Relaxed structures: CaPtH4

The outermost plane of H on both faces of a (001) film of CaPtH4 was replaced by F, Cl or Br. The film has 18 atoms in its cell. They relaxed, at the in-plane lattice that an earlier step gave it.

A (001) film of CaPtH4, about 10 Å thick (on the ordered crystal's own axes), relaxed in PBEsol (our DFT code):
18
Lattice="3.8513 0 0 0 4.7522 0 0 0 22.0916" pbc="T T F"
H 0 1.136 6.431
H 0 3.616 6.431
Pt 0 0 7.613
Ca 1.926 2.376 7.769
H 0 1.191 8.758
H 0 3.561 8.758
H 1.926 1.183 9.917
H 1.926 3.569 9.917
Ca 0 0 11.046
Pt 1.926 2.376 11.046
H 1.926 1.183 12.175
H 1.926 3.569 12.175
H 0 1.191 13.333
H 0 3.561 13.333
Ca 1.926 2.376 14.322
Pt 0 0 14.479
H 0 1.136 15.661
H 0 3.616 15.661

A (001) film of CaPtH4, about 10 Å thick (on the ordered crystal's own axes), relaxed in LDA (SIESTA):
18
Lattice="3.8513 0 0 0 4.7522 0 0 0 22.0916" pbc="T T F"
H 0 1.135 6.521
H 0 3.618 6.521
Pt 0 0 7.708
Ca 1.926 2.376 7.845
H 0 1.203 8.84
H 0 3.55 8.84
H 1.926 1.172 9.927
H 1.926 3.58 9.927
Ca 0 0 11.046
Pt 1.926 2.376 11.046
H 1.926 1.172 12.165
H 1.926 3.58 12.165
H 0 1.203 13.251
H 0 3.55 13.251
Ca 1.926 2.376 14.246
Pt 0 0 14.384
H 0 1.135 15.57
H 0 3.618 15.57

A (001) film of CaPtH4, about 10 Å thick (on the ordered crystal's own axes), with F for the outermost H, relaxed in PBEsol (our DFT code):
18
Lattice="3.8513 0 0 0 4.7522 0 0 0 22.2262" pbc="T T F"
F 0 1.236 5.983
F 0 3.516 5.983
Ca 1.926 2.376 6.633
Pt 0 0 7.677
H 0 1.02 8.843
H 0 3.732 8.843
H 1.926 1.217 9.942
H 1.926 3.535 9.942
Ca 0 0 11.113
Pt 1.926 2.376 11.113
H 1.926 1.217 12.284
H 1.926 3.535 12.284
H 0 1.02 13.384
H 0 3.732 13.384
Pt 0 0 14.549
Ca 1.926 2.376 15.593
F 0 1.236 16.243
F 0 3.516 16.243

A (001) film of CaPtH4, about 10 Å thick (on the ordered crystal's own axes), with F for the outermost H, relaxed in LDA (SIESTA):
18
Lattice="3.8513 0 0 0 4.7522 0 0 0 22.2262" pbc="T T F"
F 0 1.248 6.202
F 0 3.504 6.202
Ca 1.926 2.376 6.857
Pt 0 0 7.861
H 0 1.061 8.998
H 0 3.691 8.998
H 1.926 1.218 9.938
H 1.926 3.534 9.938
Ca 0 0 11.113
Pt 1.926 2.376 11.113
H 1.926 1.218 12.288
H 1.926 3.534 12.288
H 0 1.061 13.229
H 0 3.691 13.229
Pt 0 0 14.366
Ca 1.926 2.376 15.369
F 0 1.248 16.024
F 0 3.504 16.024

A (001) film of CaPtH4, about 10 Å thick (on the ordered crystal's own axes), with Cl for the outermost H, relaxed in PBEsol (our DFT code):
18
Lattice="3.8513 0 0 0 4.7522 0 0 0 22.2262" pbc="T T F"
Cl 0 1.2 5.612
Cl 0 3.553 5.612
Pt 0 0 7.726
Ca 1.926 2.376 7.851
H 0 1.128 8.872
H 0 3.625 8.872
H 1.926 1.191 9.974
H 1.926 3.562 9.974
Ca 0 0 11.113
Pt 1.926 2.376 11.113
H 1.926 1.191 12.252
H 1.926 3.562 12.252
H 0 1.128 13.354
H 0 3.625 13.354
Ca 1.926 2.376 14.375
Pt 0 0 14.5
Cl 0 1.2 16.614
Cl 0 3.553 16.614

A (001) film of CaPtH4, about 10 Å thick (on the ordered crystal's own axes), with Cl for the outermost H, relaxed in LDA (SIESTA):
18
Lattice="3.8513 0 0 0 4.7522 0 0 0 22.2262" pbc="T T F"
Cl 0 1.2 5.734
Cl 0 3.552 5.734
Pt 0 0 7.873
Ca 1.926 2.376 7.886
H 0 1.178 8.975
H 0 3.574 8.975
H 1.926 1.185 9.978
H 1.926 3.567 9.978
Ca 0 0 11.113
Pt 1.926 2.376 11.113
H 1.926 1.185 12.248
H 1.926 3.567 12.248
H 0 1.178 13.251
H 0 3.574 13.251
Ca 1.926 2.376 14.341
Pt 0 0 14.353
Cl 0 1.2 16.492
Cl 0 3.552 16.492

A (001) film of CaPtH4, about 10 Å thick (on the ordered crystal's own axes), with Br for the outermost H, relaxed in PBEsol (our DFT code):
18
Lattice="3.8513 0 0 0 4.7522 0 0 0 22.2262" pbc="T T F"
Br 0 1.195 5.274
Br 0 3.557 5.274
Pt 0 0 7.654
Ca 1.926 2.376 7.947
H 0 1.201 8.753
H 0 3.551 8.753
H 1.926 1.174 9.99
H 1.926 3.578 9.99
Ca 0 0 11.113
Pt 1.926 2.376 11.113
H 1.926 1.174 12.236
H 1.926 3.578 12.236
H 0 1.201 13.473
H 0 3.551 13.473
Ca 1.926 2.376 14.279
Pt 0 0 14.572
Br 0 1.195 16.952
Br 0 3.557 16.952

A (001) film of CaPtH4, about 10 Å thick (on the ordered crystal's own axes), with Br for the outermost H, relaxed in LDA (SIESTA):
18
Lattice="3.8513 0 0 0 4.7522 0 0 0 22.2262" pbc="T T F"
Br 0 1.195 5.453
Br 0 3.557 5.453
Pt 0 0 7.879
Ca 1.926 2.376 7.975
H 0 1.28 8.891
H 0 3.472 8.891
H 1.926 1.168 9.994
H 1.926 3.584 9.994
Ca 0 0 11.113
Pt 1.926 2.376 11.113
H 1.926 1.168 12.232
H 1.926 3.584 12.232
H 0 1.28 13.336
H 0 3.472 13.336
Pt 0 0 14.347
Ca 1.926 2.376 14.252
Br 0 1.195 16.773
Br 0 3.557 16.773
